Relaxed structures: Si2CGe

A uniaxial stress strained Si2CGe along [100]. Positive strain is tensile. Indices refer to the conventional cell of the ordered crystal (P-4m2). The atoms and the rest of the lattice relaxed, so that the only stress is the imposed one.

Si2CGe (P-4m2), -1% uniaxial strain along [100], relaxed in PBE (VASP):
{"group": "Pmm2", "cell": {"a": 3.416, "b": 3.491, "c": 5.135}, "sites": [["C", "1d", 0.5, 0.5, 0.0004], ["Ge", "1a", 0, 0, 0.5043], ["Si", "1b", 0, 0.5, 0.803], ["Si", "1c", 0.5, 0, 0.1924]]}

Si2CGe (P-4m2), -2% uniaxial strain along [100], relaxed in PBE (VASP):
{"group": "Pmm2", "cell": {"a": 3.382, "b": 3.504, "c": 5.147}, "sites": [["C", "1d", 0.5, 0.5, 0.0007], ["Ge", "1a", 0, 0, 0.5061], ["Si", "1b", 0, 0.5, 0.8025], ["Si", "1c", 0.5, 0, 0.1907]]}

Si2CGe (P-4m2), -3% uniaxial strain along [100], relaxed in PBE (VASP):
{"group": "Pmm2", "cell": {"a": 3.347, "b": 3.514, "c": 5.161}, "sites": [["C", "1d", 0.5, 0.5, 0.0012], ["Ge", "1a", 0, 0, 0.5075], ["Si", "1b", 0, 0.5, 0.8023], ["Si", "1c", 0.5, 0, 0.189]]}

Si2CGe (P-4m2), -3% uniaxial strain along [100], other dimensions held, relaxed in PBE (VASP):
{"group": "Pmm2", "cell": {"a": 3.347, "b": 3.451, "c": 5.135}, "sites": [["C", "1d", 0.5, 0.5, 0.001], ["Ge", "1a", 0, 0, 0.5054], ["Si", "1b", 0, 0.5, 0.8034], ["Si", "1c", 0.5, 0, 0.1902]]}
